Relaxed structures: Sc3AlN

One point defect at a time was put into Sc3AlN: N vacancy; Al-on-N antisite. The perfect cell has 40 atoms. Its lattice was held, and the atoms relaxed.

A neutral N vacancy in Sc3AlN (Pm-3m), 40-atom cell, relaxed in PBEsol (Quantum ESPRESSO):
{"group": "Pm-3m", "cell": {"a": 8.737}, "sites": [["Al", "8g", 0.2496, 0.2496, 0.2496], ["N", "1b", 0.5, 0.5, 0.5], ["N", "3c", 0, 0.5, 0.5], ["N", "3d", 0, 0, 0.5], ["Sc", "6e", 0, 0, 0.2549], ["Sc", "6f", 0.2505, 0.5, 0.5], ["Sc", "12h", 0, 0.2506, 0.5]]}

A neutral Al-on-N antisite in Sc3AlN (Pm-3m), 40-atom cell, relaxed in PBEsol (Quantum ESPRESSO):
{"group": "Pm-3m", "cell": {"a": 8.737}, "sites": [["Al", "1a", 0, 0, 0], ["Al", "8g", 0.2486, 0.2486, 0.2486], ["N", "1b", 0.5, 0.5, 0.5], ["N", "3c", 0, 0.5, 0.5], ["N", "3d", 0, 0, 0.5], ["Sc", "6e", 0, 0, 0.2702], ["Sc", "6f", 0.2508, 0.5, 0.5], ["Sc", "12h", 0, 0.2528, 0.5]]}
